Orthorhombic BaCu3InS4 from first principles

The starting structure is a calculated one from the Open Quantum Materials Database.

How was it computed?
r2SCAN: meta-GGA DFT (VASP), gave the structure
HSE06: hybrid DFT (VASP), at the r2SCAN geometry
PBEsol: plane-wave DFT (GPAW), relaxed for itself

Computing times, on virtual CPUs of a shared Intel Xeon server
Method | k-points | One run
r2SCAN (VASP) | 2×4×4 | not given
PBEsol (GPAW) | 2×4×4 | 3.3 min on 4 CPUs
rSCAN (GPAW) | 2×4×4 | 7.2 min on 8 CPUs
r2SCANh (VASP) | 1×2×2 | not given
HSE06 (VASP) | 1×2×2 | not given
One run is the wall time to compute the 18-atom cell from scratch, at fixed geometry with those k-points, plus any analysis of its bands, orbitals and charges, which differs between methods.

The formation energy's elemental references include the S8 molecule. Optical values are for the mean permittivity over polarisations, from direct transitions, broadened by 0.1 eV or more, and lack excitons, local fields and phonons. They have a k-mesh of their own (4×6×6), which can leave them a few per cent off. For HSE06 they come from the transitions of r2SCAN, all moved by the difference between the direct gaps, which can jump by a few tenths of an eV where that gap changes its k-point or its bands. The onset of absorption is not the band gap. In tests on known crystals, it was typically 23% too low in PBEsol and 8% too low in r2SCAN, but 9% too high with the hybrid HSE06.

What does the calculation predict?
Method | Band gap (eV) | Formation energy (eV/atom) | Volume per atom (Å³) | Onset of strong absorption (10 per μm), in eV
r2SCAN | 1.18 | −0.913 | 21.09 | 2.31
HSE06 | 2.10 | n/a | n/a | 2.99
PBEsol | 0.82 | −0.778 | 20.47 | 1.97

In r2SCAN the valence edge is mainly Cu d and S p; the conduction edge is mainly S s, In s and S p.

What has been measured?
The measured band gap is 2.02 eV (quoted by Dudarev, 2023), while HSE06 gives 2.10 eV.

What is known of its stability?
At 0 K, the machine-learned potential PET-OMat-S finds no imaginary vibration in a supercell of 72 atoms.

Where are the atoms?
The crystal is orthorhombic (Ama2). Its primitive cell in extended XYZ format, in Å:
18
Lattice="10.5596 0 0 0 5.3797 3.3406 0 -5.3797 3.3406" pbc="T T T"
S 2.64 0.81 5.048
S 7.92 -0.81 5.048
S 2.64 -1.017 1.566
S 7.92 1.017 1.566
S 0.779 2.667 1.732
S 9.781 -2.667 1.732
S 4.501 2.667 1.732
S 6.059 -2.667 1.732
Cu 2.64 1.208 2.029
Cu 7.92 -1.208 2.029
Cu 1.303 2.301 3.959
Cu 9.256 -2.301 3.959
Cu 3.977 2.301 3.959
Cu 6.583 -2.301 3.959
In 2.64 -1.452 3.966
In 7.92 1.452 3.966
Ba 0 0 0.032
Ba 5.28 0 0.032